Relaxed structures: TaRhNi2

In TaRhNi2, every Ni atom was replaced by Ir, Pt or Au. Each began in the structure of TaRhNi2, and the atoms and the lattice relaxed within its symmetry.

TaRhNi2 (P4/mmm), relaxed in LDA (Quantum ESPRESSO):
{"group": "P4/mmm", "cell": {"a": 3.653, "c": 3.721}, "sites": [["Ni", "2e", 0, 0.5, 0.5], ["Rh", "1c", 0.5, 0.5, 0], ["Ta", "1a", 0, 0, 0]]}

TaRhNi2 (P4/mmm), relaxed in TM (VASP):
{"group": "P4/mmm", "cell": {"a": 3.698, "c": 3.758}, "sites": [["Ni", "2e", 0, 0.5, 0.5], ["Rh", "1c", 0.5, 0.5, 0], ["Ta", "1a", 0, 0, 0]]}

TaRhIr2 (P4/mmm), relaxed in r2SCAN (VASP):
{"group": "P4/mmm", "cell": {"a": 3.903, "c": 3.874}, "sites": [["Ir", "2e", 0, 0.5, 0.5], ["Rh", "1c", 0.5, 0.5, 0], ["Ta", "1a", 0, 0, 0]]}

TaRhIr2 (P4/mmm), relaxed in LDA (Quantum ESPRESSO):
{"group": "P4/mmm", "cell": {"a": 3.855, "c": 3.836}, "sites": [["Ir", "2e", 0, 0.5, 0.5], ["Rh", "1c", 0.5, 0.5, 0], ["Ta", "1a", 0, 0, 0]]}

TaRhIr2 (P4/mmm), relaxed in TM (VASP):
{"group": "P4/mmm", "cell": {"a": 3.888, "c": 3.866}, "sites": [["Ir", "2e", 0, 0.5, 0.5], ["Rh", "1c", 0.5, 0.5, 0], ["Ta", "1a", 0, 0, 0]]}

TaRhPt2 (P4/mmm), relaxed in PBEsol (VASP):
{"group": "P4/mmm", "cell": {"a": 3.879, "c": 3.984}, "sites": [["Pt", "2e", 0, 0.5, 0.5], ["Rh", "1c", 0.5, 0.5, 0], ["Ta", "1a", 0, 0, 0]]}

TaRhPt2 (P4/mmm), relaxed in LDA (Quantum ESPRESSO):
{"group": "P4/mmm", "cell": {"a": 3.854, "c": 3.958}, "sites": [["Pt", "2e", 0, 0.5, 0.5], ["Rh", "1c", 0.5, 0.5, 0], ["Ta", "1a", 0, 0, 0]]}

TaRhPt2 (P4/mmm), relaxed in TM (VASP):
{"group": "P4/mmm", "cell": {"a": 3.887, "c": 3.994}, "sites": [["Pt", "2e", 0, 0.5, 0.5], ["Rh", "1c", 0.5, 0.5, 0], ["Ta", "1a", 0, 0, 0]]}

TaRhAu2 (P4/mmm), unstable to distortion according to a learned potential, relaxed in PBEsol (VASP):
{"group": "P4/mmm", "cell": {"a": 4.029, "c": 3.955}, "sites": [["Au", "2e", 0, 0.5, 0.5], ["Rh", "1c", 0.5, 0.5, 0], ["Ta", "1a", 0, 0, 0]]}

TaRhAu2 (P4/mmm), unstable to distortion according to a learned potential, relaxed in LDA (Quantum ESPRESSO):
{"group": "P4/mmm", "cell": {"a": 4.002, "c": 3.922}, "sites": [["Au", "2e", 0, 0.5, 0.5], ["Rh", "1c", 0.5, 0.5, 0], ["Ta", "1a", 0, 0, 0]]}

TaRhAu2 (P4/mmm), unstable to distortion according to a learned potential, relaxed in TM (VASP):
{"group": "P4/mmm", "cell": {"a": 4.032, "c": 3.983}, "sites": [["Au", "2e", 0, 0.5, 0.5], ["Rh", "1c", 0.5, 0.5, 0], ["Ta", "1a", 0, 0, 0]]}

TaRhIr2 (P4/mmm), held on the lattice of TaRhNi2, relaxed in r2SCAN (VASP):
{"group": "P4/mmm", "cell": {"a": 3.697, "c": 3.778}, "sites": [["Ir", "2e", 0, 0.5, 0.5], ["Rh", "1c", 0.5, 0.5, 0], ["Ta", "1a", 0, 0, 0]]}

TaRhIr2 (P4/mmm), held on the lattice of TaRhNi2, relaxed in PBEsol (VASP):
{"group": "P4/mmm", "cell": {"a": 3.683, "c": 3.756}, "sites": [["Ir", "2e", 0, 0.5, 0.5], ["Rh", "1c", 0.5, 0.5, 0], ["Ta", "1a", 0, 0, 0]]}

TaRhIr2 (P4/mmm), held on the lattice of TaRhNi2, relaxed in LDA (Quantum ESPRESSO):
{"group": "P4/mmm", "cell": {"a": 3.653, "c": 3.721}, "sites": [["Ir", "2e", 0, 0.5, 0.5], ["Rh", "1c", 0.5, 0.5, 0], ["Ta", "1a", 0, 0, 0]]}

TaRhIr2 (P4/mmm), held on the lattice of TaRhNi2, relaxed in TM (VASP):
{"group": "P4/mmm", "cell": {"a": 3.698, "c": 3.757}, "sites": [["Ir", "2e", 0, 0.5, 0.5], ["Rh", "1c", 0.5, 0.5, 0], ["Ta", "1a", 0, 0, 0]]}
